Relaxed structures: IrCo4Al5

Films of IrCo4Al5 were cut with (010) or (100) faces. Each has the bulk's composition, and bare surfaces. Indices refer to the conventional cell of the ordered crystal (Cmmm). On the cubic axes of the simpler crystal in which Co and Ir aren't told apart, (010) is of the type {110} and (100) is of the type {110}. The in-plane lattice was held at the bulk's, and all atoms relaxed.

IrCo4Al5 (Cmmm), relaxed in r2SCAN+rVV10:
{"group": "Cmmm", "cell": {"a": 4.043, "b": 20.147, "c": 2.873}, "sites": [["Al", "2a", 0, 0, 0], ["Al", "4i", 0, 0.2004, 0], ["Al", "4i", 0, 0.3951, 0], ["Co", "4j", 0, 0.1019, 0.5], ["Co", "4j", 0, 0.2985, 0.5], ["Ir", "2c", 0, 0.5, 0.5]]}

The (010) surface of IrCo4Al5 (Cmmm), 10.1 Å film, relaxed in r2SCAN:
10
Lattice="2.8786 0 0 0 4.0508 0 0 0 21.1316" pbc="T T F"
Al 0 2.025 6.44
Co 1.439 0 6.573
Al 0 0 8.442
Co 1.439 2.025 8.525
Ir 1.439 0 10.566
Al 0 2.025 10.566
Co 1.439 2.025 12.606
Al 0 0 12.689
Co 1.439 0 14.559
Al 0 2.025 14.692

The (010) surface of IrCo4Al5 (Cmmm), 10.1 Å film, relaxed in PBEsol:
10
Lattice="2.8781 0 0 0 4.049 0 0 0 21.1316" pbc="T T F"
Al 0 2.024 6.432
Co 1.439 0 6.579
Al 0 0 8.446
Co 1.439 2.024 8.525
Ir 1.439 0 10.566
Al 0 2.024 10.566
Co 1.439 2.024 12.606
Al 0 0 12.685
Co 1.439 0 14.553
Al 0 2.024 14.7

The (010) surface of IrCo4Al5 (Cmmm), 10.1 Å film, relaxed in r2SCAN+rVV10:
10
Lattice="2.8728 0 0 0 4.0427 0 0 0 21.1316" pbc="T T F"
Al 0 2.021 6.441
Co 1.436 0 6.58
Al 0 0 8.446
Co 1.436 2.021 8.529
Ir 1.436 0 10.566
Al 0 2.021 10.566
Co 1.436 2.021 12.603
Al 0 0 12.686
Co 1.436 0 14.552
Al 0 2.021 14.691

The (100) surface of IrCo4Al5 (Cmmm), 8.1 Å film, relaxed in r2SCAN:
40
Lattice="20.1889 0 0 0 2.8786 0 0 0 19.0735" pbc="T T F"
Al 2.109 0 6.385
Al 10.094 0 6.371
Al 18.08 0 6.385
Al 6.075 0 6.486
Al 14.114 0 6.486
Ir 0 1.439 6.463
Co 4.084 1.439 6.621
Co 8.061 1.439 6.614
Co 12.128 1.439 6.614
Co 16.105 1.439 6.621
Al 0 0 8.448
Al 4.047 0 8.521
Al 8.001 0 8.548
Al 12.188 0 8.548
Al 16.142 0 8.521
Co 2.064 1.439 8.515
Co 18.125 1.439 8.515
Co 6.038 1.439 8.571
Ir 10.094 1.439 8.567
Co 14.15 1.439 8.571
Al 2.094 0 10.525
Al 18.095 0 10.525
Ir 0 1.439 10.506
Co 4.056 1.439 10.502
Co 16.133 1.439 10.502
Al 6.048 0 10.553
Al 10.094 0 10.626
Al 14.141 0 10.553
Co 8.03 1.439 10.559
Co 12.159 1.439 10.559
Co 2.033 1.439 12.459
Co 6.01 1.439 12.452
Co 14.178 1.439 12.452
Co 18.156 1.439 12.459
Al 4.02 0 12.587
Al 16.169 0 12.587
Ir 10.094 1.439 12.611
Al 0 0 12.703
Al 7.986 0 12.688
Al 12.203 0 12.688

The (100) surface of IrCo4Al5 (Cmmm), 8.1 Å film, relaxed in PBEsol:
40
Lattice="20.1677 0 0 0 2.8781 0 0 0 19.0735" pbc="T T F"
Al 2.109 0 6.387
Al 10.084 0 6.353
Al 18.059 0 6.387
Al 6.071 0 6.471
Al 14.096 0 6.471
Ir 0 1.439 6.464
Co 4.081 1.439 6.631
Co 8.058 1.439 6.621
Co 12.109 1.439 6.621
Co 16.086 1.439 6.631
Al 0 0 8.456
Al 4.038 0 8.534
Al 16.13 0 8.534
Co 2.057 1.439 8.516
Co 18.111 1.439 8.516
Al 7.987 0 8.556
Al 12.181 0 8.556
Co 6.026 1.439 8.562
Ir 10.084 1.439 8.556
Co 14.141 1.439 8.562
Al 2.097 0 10.517
Al 6.046 0 10.54
Al 14.122 0 10.54
Al 18.071 0 10.517
Ir 0 1.439 10.518
Co 4.058 1.439 10.511
Co 16.11 1.439 10.511
Al 10.084 0 10.617
Co 8.027 1.439 10.557
Co 12.14 1.439 10.557
Co 6.002 1.439 12.442
Co 14.165 1.439 12.442
Co 2.026 1.439 12.452
Co 18.142 1.439 12.452
Al 4.013 0 12.603
Al 16.155 0 12.603
Ir 10.084 1.439 12.609
Al 0 0 12.721
Al 7.975 0 12.686
Al 12.193 0 12.686

The (100) surface of IrCo4Al5 (Cmmm), 8.1 Å film, relaxed in r2SCAN+rVV10:
40
Lattice="20.1466 0 0 0 2.8728 0 0 0 19.0735" pbc="T T F"
Al 2.106 0 6.385
Al 10.073 0 6.368
Al 18.041 0 6.385
Al 6.062 0 6.484
Al 14.084 0 6.484
Ir 0 1.436 6.469
Co 4.076 1.436 6.627
Co 8.045 1.436 6.619
Co 12.102 1.436 6.619
Co 16.071 1.436 6.627
Al 0 0 8.452
Al 4.037 0 8.524
Al 16.109 0 8.524
Co 2.059 1.436 8.516
Co 18.088 1.436 8.516
Al 7.983 0 8.551
Al 12.163 0 8.551
Co 6.025 1.436 8.572
Ir 10.073 1.436 8.566
Co 14.121 1.436 8.572
Al 2.09 0 10.523
Al 6.036 0 10.55
Al 14.111 0 10.55
Al 18.057 0 10.523
Ir 0 1.436 10.507
Co 4.048 1.436 10.502
Co 16.099 1.436 10.502
Al 10.073 0 10.621
Co 8.015 1.436 10.557
Co 12.132 1.436 10.557
Co 5.997 1.436 12.446
Co 14.149 1.436 12.446
Co 2.028 1.436 12.454
Co 18.118 1.436 12.454
Al 4.011 0 12.589
Al 16.135 0 12.589
Ir 10.073 1.436 12.604
Al 0 0 12.706
Al 7.968 0 12.688
Al 12.179 0 12.688
